Monoclinic HfSn2GeSi2N8 from first principles

This crystal was modelled from Sn3GeSi2N8 (Pm; itself made from Si3N4 by substitution) by replacing 33.3% of the Sn by Hf in an ordered pattern.

Method
PBEsol: plane-wave DFT (VASP), gave the structure
PBE0@PBE: hybrid DFT (GPAW), at the PBEsol geometry
MACE-MPA-0: machine-learned potential, relaxed for itself

Computing times, on virtual CPUs of a shared server
Method | k-points | One run
PBEsol (VASP) | 4×8×4 | not given
GLLB-SC (GPAW) | 4×8×4 | 7.9 min on 2 CPUs
PBE0@PBE (GPAW) | 2×5×2 | 4.1 min on 4 CPUs
MACE-MPA-0 | n/a | under 1 s on 1 CPU
One run is the wall time to compute the 14-atom cell from scratch, at fixed geometry with those k-points, plus any analysis of its bands, orbitals and charges, which differs between methods.

A machine-learned potential finds that this structure, once disturbed, distorts and gains at least 36 meV per atom.

Properties
Property | PBEsol | PBE0@PBE | MACE-MPA-0
Band gap (eV) | 1.45 | 3.39 | n/a
Formation energy (eV/atom) | −0.559 | n/a | −0.508
Volume per atom (Å³) | 13.52 | n/a | 13.70
Harmonic-mean electron mass (m_e) | 0.302 | n/a | n/a

In PBEsol the gap is nearly direct; the valence edge is mainly N p. In GPAW, PBEsol gives a formation energy of −0.495 eV/atom.

Stability
At 0 K, MACE-MPA-0 finds it unstable, with imaginary vibration at the zone centre (down to 87i cm⁻¹).

Structure
The crystal is monoclinic (Pm). Its primitive cell in fractional coordinates:
a, b, c = 8.301, 3.178, 8.123 Å; α, β, γ = 90°, 117.96°, 90°
N 0.3237 0 0.658
N 0.6704 0.5 0.3283
N 0.6731 0 0.6461
N 0.701 0.5 0.0093
N 0.9962 0.5 0.725
N 0.9527 0 0.3114
N 0.3017 0.5 0.2783
N 0.3888 0 0.0423
Si 0.8309 0.5 0.2474
Si 0.4385 0.5 0.1698
Ge 0.7465 0.5 0.5818
Hf 0.5916 0 0.8488
Sn 0.2286 0 0.3803
Sn 0.1564 0 0.7733